Monoclinic HfSiO2S2 from first principles

The starting structure is that of HfSiO4 (I4_1/amd), with half of the O replaced by S in one ordered arrangement.

Method
The geometry is from PBEsol (VASP, 520 eV cutoff) under symmetry constraints. Single-point runs followed with the hybrid HSE06@PBE (GPAW) and r2SCAN (VASP).

Computing times, on virtual CPUs of a shared server
Method | k-points | One run
PBEsol (VASP) | 5×5×5 | not given
r2SCAN (VASP) | 5×5×5 | not given
HSE06@PBE (GPAW) | 3×3×3 | 4.2 min on 4 CPUs
One run is the wall time to compute the 12-atom cell from scratch, at fixed geometry with those k-points, plus any analysis of its bands, orbitals and charges, which differs between methods.

A machine-learned potential finds that this structure, once disturbed, distorts and gains at least 60 meV per atom. The HSE06@PBE k-mesh misses a band edge, which was reached by a step of 0.16 eV along the PBEsol bands. The formation energy's elemental references include the S8 molecule. In PBEsol, the conduction edge lies off the points of symmetry and was only roughly located, which at times puts the electron mass 10% or more off.

Structure
The crystal is monoclinic, Cm (No. 8), with a = 9.822 Å, b = 7.333 Å, c = 6.760 Å, β = 130.3°. Its sites are O 4b (0.492, 0.170, 0.919), 2a (0.155, 0, 0.841), 2a (0.727, 0, 0.866); Si 2a (0.534, 0, 0.795), 2a (0.997, 0, 0.517); S 2a (0.782, 0, 0.496), 4b (0.038, 0.199, 0.338), 2a (0.338, 0, 0.381); Hf 2a (0.980, 0, 0.983), 2a (0.428, 0, 0.105).

Properties
Property | Method and value
Band gap (eV) | PBEsol gives 1.50, HSE06@PBE gives 2.69, r2SCAN gives 1.94
Formation energy (eV/atom) | PBEsol gives −1.947
Volume per atom (Å³) | PBEsol gives 15.47
Harmonic-mean electron mass (m_e) | PBEsol gives 0.831

In PBEsol the gap is indirect; the valence edge is mainly S p; the conduction edge is mainly Hf d. The machine-learned potential SevenNet-0 has no result, as it relaxes the parent to another structure.